Relaxed structures: GeSiC

In GeSiC, every Si atom was replaced by Sn or Pb. Each began in the structure of GeSiC, and the atoms and the lattice relaxed within its symmetry.

GeSiC (P3m1), relaxed in WC (SIESTA):
{"group": "P3m1", "cell": {"a": 3.323, "c": 8.764}, "sites": [["C", "1a", 0, 0, 0.2644], ["C", "1c", "2/3", "1/3", 0.5708], ["Ge", "1a", 0, 0, 0.4957], ["Ge", "1b", "1/3", "2/3", 0.9296], ["Si", "1b", "1/3", "2/3", 0.2032], ["Si", "1c", "2/3", "1/3", 0.7863]]}

GeSnC (P3m1), unstable to distortion according to a learned potential, relaxed in PBEsol (VASP):
{"group": "P3m1", "cell": {"a": 3.294, "c": 11.53}, "sites": [["C", "1a", 0, 0, 0.3067], ["C", "1c", "2/3", "1/3", 0.5306], ["Ge", "1a", 0, 0, 0.4757], ["Ge", "1b", "1/3", "2/3", 0.9882], ["Sn", "1b", "1/3", "2/3", 0.2251], ["Sn", "1c", "2/3", "1/3", 0.7238]]}

GeSnC (P3m1), unstable to distortion according to a learned potential, relaxed in WC (SIESTA):
{"group": "P3m1", "cell": {"a": 3.322, "c": 11.638}, "sites": [["C", "1a", 0, 0, 0.3062], ["C", "1c", "2/3", "1/3", 0.5305], ["Ge", "1a", 0, 0, 0.4755], ["Ge", "1b", "1/3", "2/3", 0.9888], ["Sn", "1b", "1/3", "2/3", 0.2249], ["Sn", "1c", "2/3", "1/3", 0.7242]]}

GePbC (P3m1), unstable to distortion according to a learned potential, relaxed in PBEsol (VASP):
{"group": "P3m1", "cell": {"a": 3.334, "c": 11.955}, "sites": [["C", "1a", 0, 0, 0.3146], ["C", "1c", "2/3", "1/3", 0.5278], ["Ge", "1a", 0, 0, 0.4777], ["Ge", "1b", "1/3", "2/3", 0.9846], ["Pb", "1b", "1/3", "2/3", 0.2195], ["Pb", "1c", "2/3", "1/3", 0.7257]]}

GePbC (P3m1), unstable to distortion according to a learned potential, relaxed in WC (SIESTA):
{"group": "P3m1", "cell": {"a": 3.362, "c": 12.069}, "sites": [["C", "1a", 0, 0, 0.3143], ["C", "1c", "2/3", "1/3", 0.5282], ["Ge", "1a", 0, 0, 0.4779], ["Ge", "1b", "1/3", "2/3", 0.9841], ["Pb", "1b", "1/3", "2/3", 0.2185], ["Pb", "1c", "2/3", "1/3", 0.727]]}
